Relaxed structures: Ta3NbO8

In Ta3NbO8, every Nb atom was replaced by W or Ir. Each began in the structure of Ta3NbO8, and the atoms and the lattice relaxed within its symmetry.

Ta3WO8 (P2/m), relaxed in PBE (VASP):
{"group": "P2/m", "cell": {"a": 4.997, "b": 2.842, "c": 10.01, "beta": 90.22}, "sites": [["O", "2m", 0.2139, 0, 0.8932], ["O", "2m", 0.2163, 0, 0.3938], ["O", "2n", 0.2831, 0.5, 0.6425], ["O", "2n", 0.2851, 0.5, 0.1432], ["Ta", "1b", 0, 0.5, 0], ["Ta", "2m", 0.4992, 0, 0.252], ["W", "1f", 0, 0.5, 0.5]]}
